Relaxed structures: Y4AuAg3

One point defect at a time was put into Y4AuAg3: Ag vacancy (site 1 of 2); Y-on-Au antisite. The perfect cell has 32 atoms. Its lattice was held, and the atoms relaxed.

A neutral Ag vacancy (site 1 of 2) in Y4AuAg3 (P4/mmm), 32-atom cell, relaxed in r2SCAN:
{"group": "I4/mmm", "cell": {"a": 7.238, "c": 28.846}, "sites": [["Ag", "2a", 0, 0, 0], ["Ag", "4c", 0, 0.5, 0], ["Ag", "4e", 0, 0, 0.1201], ["Ag", "4e", 0, 0, 0.3727], ["Ag", "8g", 0, 0.5, 0.1249], ["Au", "4d", 0, 0.5, 0.25], ["Au", "4e", 0, 0, 0.2556], ["Y", "16m", 0.2472, 0.2472, 0.4379], ["Y", "16m", 0.2476, 0.2476, 0.189]]}

A neutral Ag vacancy (site 1 of 2) in Y4AuAg3 (P4/mmm), 32-atom cell, relaxed in PBEsol:
{"group": "I4/mmm", "cell": {"a": 7.162, "c": 28.488}, "sites": [["Ag", "2b", 0, 0, 0.5], ["Ag", "4c", 0, 0.5, 0], ["Ag", "4e", 0, 0, 0.1278], ["Ag", "4e", 0, 0, 0.3802], ["Ag", "8g", 0, 0.5, 0.1247], ["Au", "4d", 0, 0.5, 0.25], ["Au", "4e", 0, 0, 0.2442], ["Y", "16m", 0.2468, 0.2468, 0.062], ["Y", "16m", 0.2471, 0.2471, 0.3112]]}

A neutral Y-on-Au antisite in Y4AuAg3 (P4/mmm), 32-atom cell, relaxed in r2SCAN:
{"group": "I4/mmm", "cell": {"a": 7.238, "c": 28.846}, "sites": [["Ag", "4d", 0, 0.5, 0.25], ["Ag", "4e", 0, 0, 0.1334], ["Ag", "4e", 0, 0, 0.2452], ["Ag", "4e", 0, 0, 0.3842], ["Ag", "8g", 0, 0.5, 0.1276], ["Au", "2a", 0, 0, 0], ["Au", "4c", 0, 0.5, 0], ["Y", "2b", 0, 0, 0.5], ["Y", "16m", 0.2381, 0.2381, 0.0643], ["Y", "16m", 0.2448, 0.2448, 0.3119]]}

A neutral Y-on-Au antisite in Y4AuAg3 (P4/mmm), 32-atom cell, relaxed in PBEsol:
{"group": "I4/mmm", "cell": {"a": 7.162, "c": 28.488}, "sites": [["Ag", "4d", 0, 0.5, 0.25], ["Ag", "4e", 0, 0, 0.1331], ["Ag", "4e", 0, 0, 0.2453], ["Ag", "4e", 0, 0, 0.3829], ["Ag", "8g", 0, 0.5, 0.1274], ["Au", "2a", 0, 0, 0], ["Au", "4c", 0, 0.5, 0], ["Y", "2b", 0, 0, 0.5], ["Y", "16m", 0.2391, 0.2391, 0.064], ["Y", "16m", 0.2446, 0.2446, 0.312]]}
